Relaxed structures: CoAuCu2Sn4

Biaxial strain was applied to CoAuCu2Sn4 in the (001) plane. Positive strain is tensile. Indices refer to the conventional cell of the ordered crystal (P2/m). The atoms and the rest of the lattice relaxed, so that the only stress is the imposed one.

CoAuCu2Sn4 (P2/m), -1% biaxial strain in the (001) plane, relaxed in PBEsol (VASP):
{"group": "P2/m", "cell": {"a": 5.124, "b": 4.048, "c": 7.172, "beta": 90.28}, "sites": [["Au", "1f", 0, 0.5, 0.5], ["Co", "1h", 0.5, 0.5, 0.5], ["Cu", "1a", 0, 0, 0], ["Cu", "1d", 0.5, 0, 0], ["Sn", "2m", 0.2883, 0, 0.6675], ["Sn", "2n", 0.2632, 0.5, 0.1675]]}

CoAuCu2Sn4 (P2/m), -2% biaxial strain in the (001) plane, relaxed in PBEsol (VASP):
{"group": "P2/m", "cell": {"a": 5.072, "b": 4.007, "c": 7.259, "beta": 90.01}, "sites": [["Au", "1f", 0, 0.5, 0.5], ["Co", "1h", 0.5, 0.5, 0.5], ["Cu", "1a", 0, 0, 0], ["Cu", "1d", 0.5, 0, 0], ["Sn", "2m", 0.2886, 0, 0.3291], ["Sn", "2n", 0.262, 0.5, 0.8299]]}

CoAuCu2Sn4 (P2/m), -3% biaxial strain in the (001) plane, relaxed in PBEsol (VASP):
{"group": "P2/m", "cell": {"a": 5.021, "b": 3.967, "c": 7.352, "beta": 90.32}, "sites": [["Au", "1f", 0, 0.5, 0.5], ["Co", "1h", 0.5, 0.5, 0.5], ["Cu", "1a", 0, 0, 0], ["Cu", "1d", 0.5, 0, 0], ["Sn", "2m", 0.2887, 0, 0.3256], ["Sn", "2n", 0.2607, 0.5, 0.8269]]}

CoAuCu2Sn4 (P2/m), -3% biaxial strain in the (001) plane, other dimensions held, relaxed in PBEsol (VASP):
{"group": "P2/m", "cell": {"a": 5.021, "b": 3.967, "c": 7.092, "beta": 90.46}, "sites": [["Au", "1f", 0, 0.5, 0.5], ["Co", "1h", 0.5, 0.5, 0.5], ["Cu", "1a", 0, 0, 0], ["Cu", "1d", 0.5, 0, 0], ["Sn", "2m", 0.2877, 0, 0.6702], ["Sn", "2n", 0.2617, 0.5, 0.1674]]}
